Computed properties of Ca2Ga2S5 (P-3m1)

Ca2Ga2S5 was built from Mg2Ga2S5 (P-3m1) by replacing Mg by Ca.

Method
HSE06+D3: hybrid DFT (VASP), gave the structure
r2SCAN+D3(BJ): meta-GGA DFT (our DFT code), relaxed for itself
PET-OMAD-S+D3(BJ): machine-learned potential, relaxed for itself

Computing times, on virtual CPUs of a shared AMD EPYC server
Method | k-points | One run
HSE06+D3 (VASP) | 4×4×1 | not given
r2SCAN+D3(BJ) (our DFT code) | 8×8×2 | 36 s on 1 CPU
r2SCAN+rVV10 (VASP) | 8×8×2 | not given
DD-r2SCANH (VASP) | 4×4×1 | not given
PET-OMAD-S+D3(BJ) | n/a | under 1 s on 1 CPU
One run is the wall time to compute the 9-atom cell from scratch, at fixed geometry with those k-points, plus any analysis of its bands, orbitals and charges, which differs between methods. One run of DD-r2SCANH (VASP) leaves out the run for its permittivity. Semilocal runs correct the energies, forces and stresses of HSE06+D3 (VASP) for a coarse k-mesh, and a single run's time leaves them out.

The formation energy's elemental references include the S8 molecule. HSE06+D3 (VASP): In tests on layered crystals, this functional mostly had a layer's own lattice within 1%, but put the layers 2 to 3% too far apart. The HSE06+D3 k-mesh is coarse, which can put its gap about 0.1 eV off.

Structure
The crystal is trigonal (P-3m1). Its primitive cell in POSCAR format:
Ca2Ga2S5
1.0
3.8444 0 0
-1.9222 3.3293 0
0 0 16.0007
Ca S Ga
2 5 2
Direct
0.3333 0.6667 0.1059
0.6667 0.3333 0.8941
0 0 0
0.3333 0.6667 0.3981
0.6667 0.3333 0.6019
0.3333 0.6667 0.795
0.6667 0.3333 0.205
0.3333 0.6667 0.6592
0.6667 0.3333 0.3408

Stability
At 0 K, HSE06+D3 finds no imaginary vibration at the zone centre.

Properties
Band gap (eV): HSE06+D3 gives 1.77, r2SCAN+D3(BJ) gives 1.20
Formation energy (eV/atom): r2SCAN+D3(BJ) gives −1.573, PET-OMAD-S+D3(BJ) gives −1.434
Volume per atom (Å³): HSE06+D3 gives 22.76, r2SCAN+D3(BJ) gives 22.39, PET-OMAD-S+D3(BJ) gives 21.32
Bulk modulus (GPa): PET-OMAD-S+D3(BJ) gives 49

In HSE06+D3 the gap is direct; the valence edge is mainly S p; the conduction edge is mainly Ga s and S s. rVV10 in our DFT code disagrees on the band gap, giving 0.46 eV. All-electron LDA in the program FLEUR disagrees on the band gap, giving 0.48 eV.